EuVGe3 (P63/mmc)

The starting structure is that of PrVGe3 (P63/mmc), with Pr replaced by Eu.

Method
VASP relaxed the atoms and the lattice in PBE+U, with PBE PAW potentials (V_pv, Ge_d, Eu), a 520 eV cutoff, Gaussian smearing of 0.1 eV, U = 6 eV on Eu f and 5×5×5 k-points along the computed cell's own vectors. The spins are collinear and spin–orbit coupling is left out, so no moment has an orbital part. An atom's moment is the part within a sphere round it, so the atoms' moments needn't add up to the cell's. In a test, a search of spin orders like the one below ended with antiparallel spins for three in four known antiferromagnets, and with parallel ones for seven in eight ferromagnets.

Computing times, on virtual CPUs of a shared Intel Xeon server
Method | k-points | Work | Runs | Total CPU time
PBE+U (VASP) | 5×5×5 | 1 cell of 10 atoms, relaxed | 5 | 3.1 h
A total includes any relaxation, mostly from another method's geometry, and further runs for band edges, spin states, other properties or references, whose cells and meshes can differ.

The PBE+U formation energy is against the pure elements, each relaxed by the same method, and has no fitted corrections. In a test on known compounds, such values lay typically 0.05 eV per atom from measured enthalpies, and over 0.18 in one case of ten. It doesn't show whether the crystal is stable against other compounds.

Structure
The crystal is hexagonal, P63/mmc (No. 194), with a = 6.278 Å, c = 5.727 Å. These and the sites are of the conventional cell, and the computed one has 10 atoms.

Element | Site | Position | Spin moment in PBE+U (μB)
V | 2a | 0, 0, 0 | −0.11
Ge | 6h | 0.3877, 0.1939, 1/4 | −0.01
Eu | 2c | 1/3, 2/3, 1/4 | 6.69

Results
Property | Method and value
Net spin moment of the 10-atom cell | PBE+U gives 13.73 μB
Formation energy | PBE+U gives −0.410 eV/atom
Volume | PBE+U gives 19.55 Å³ per atom

In PBE+U the state given has parallel spins, and no gap or one of under 0.1 eV. Its spins started with sizes of 2.5 μB on V and 7 μB on Eu. The crystal was first relaxed from a start with the spin of Eu opposed to those of the 3d metals, and two other patterns of signs were then tried at that geometry. The first state is the one given. The nearest other had antiparallel spins that cancel, and lay within 1 meV per atom of Eu of it, above or below. So small a difference leaves the true order open. The relaxation kept the symmetry of the atoms and their starting spins. Any distortions of under 0.02 Å were then averaged out.